Relaxed structures: CsKUBr6

Biaxial strain was applied to CsKUBr6 in the (111) plane. Positive strain is tensile. The atoms and the rest of the lattice relaxed, so that the only stress is the imposed one.

CsKUBr6 (F-43m), +0.5% biaxial strain in the (111) plane, spin-polarized, relaxed in PBEsol (VASP):
{"group": "R3m", "cell": {"a": 7.733, "c": 18.783}, "sites": [["Br", "9b", 0.0019, 0.5009, 0.2491], ["Br", "9b", 0.1676, 0.3352, 0.0842], ["Cs", "3a", 0, 0, 0.2506], ["K", "3a", 0, 0, 0.7497], ["U", "3a", 0, 0, 0]]}

CsKUBr6 (F-43m), +1% biaxial strain in the (111) plane, spin-polarized, relaxed in PBEsol (VASP):
{"group": "R3m", "cell": {"a": 7.772, "c": 18.72}, "sites": [["Br", "9b", 0.0007, 0.5004, 0.2489], ["Br", "9b", 0.167, 0.334, 0.0842], ["Cs", "3a", 0, 0, 0.2511], ["K", "3a", 0, 0, 0.7496], ["U", "3a", 0, 0, 0.9999]]}

CsKUBr6 (F-43m), +1.5% biaxial strain in the (111) plane, spin-polarized, relaxed in PBEsol (VASP):
{"group": "R3m", "cell": {"a": 7.81, "c": 18.655}, "sites": [["Br", "9b", 0.0005, 0.5003, 0.751], ["Br", "9b", 0.1669, 0.3339, 0.582], ["Cs", "3a", 0, 0, 0.2516], ["K", "3a", 0, 0, 0.7495], ["U", "3a", 0, 0, 0.9999]]}

CsKUBr6 (F-43m), +1.5% biaxial strain in the (111) plane, other dimensions held, spin-polarized, relaxed in PBEsol (VASP):
{"group": "R3m", "cell": {"a": 7.81, "c": 18.848}, "sites": [["Br", "9b", 0.0008, 0.5004, 0.7504], ["Br", "9b", 0.1671, 0.3342, 0.5826], ["Cs", "3a", 0, 0, 0.251], ["K", "3a", 0, 0, 0.7501], ["U", "3a", 0, 0, 0.9999]]}
